Crystal record: ZrWMnOs (I-4m2)

This crystal was derived from ZrMoMnOs (F-43m; itself made from Ta2MnOs by substitution) by replacing Mo by W.

How was it computed?
The geometry is from PBE (VASP, 500 eV cutoff) under symmetry constraints. Single-point runs followed with r2SCAN (VASP). Values from the machine-learned potential PET-OMat-S follow a separate relaxation.

Computing times, on virtual CPUs of a shared server
Method | k-points | One run
PBE (VASP) | 9×9×6 | 1.7 min on 16 CPUs
r2SCAN (VASP) | 9×9×6 | 3.8 min on 8 CPUs
PET-OMat-S | n/a | under 1 s on 1 CPU
One run is the wall time to compute the 8-atom cell from scratch, at fixed geometry with those k-points, plus any analysis of its bands, orbitals and charges, which differs between methods.

The relaxed crystal lies within 0.1 Å of the higher symmetry F-43m. In a test of crystals so near a higher symmetry, about one in twenty had stopped over 1 meV per atom short of its minimum. The density of states is a broadened average over interpolated bands, and can be 20% or more from the value at the Fermi level itself. The formation energy's elemental references include antiferromagnetic fcc Mn. Bulk ZrWMnOs was computed with one antiparallel order, which can lower its symmetry. At its relaxed geometry under PBE, the parallel order ends about 25 meV per magnetic atom higher, and no other order was tried.

What does the calculation predict?
Property | PBE | PET-OMat-S | r2SCAN
Formation energy (eV/atom) | −0.072 | −0.089 | n/a
Volume per atom (Å³) | 15.69 | 15.64 | n/a
Bulk modulus (GPa) | n/a | 213 | n/a
Density of states within 0.4 eV of E_F (states/eV per atom) | 0.83 | n/a | 0.74

It has no band gap in PBE.

What is known of its stability?
At 0 K, PET-OMat-S finds no imaginary vibration in a supercell of 64 atoms.

Where are the atoms?
The crystal is tetragonal (I-4m2). Its 8-atom cell in POSCAR format:
ZrWMnOs
1.0
0 3.159 3.159
0 -3.159 3.159
6.2895 0 0
Mn Zr W Os
2 2 2 2
Direct
0 0 0.5
0.5 0.5 0
0.5 0 0.75
0 0.5 0.25
0.5 0 0.25
0 0.5 0.75
0 0 0
0.5 0.5 0.5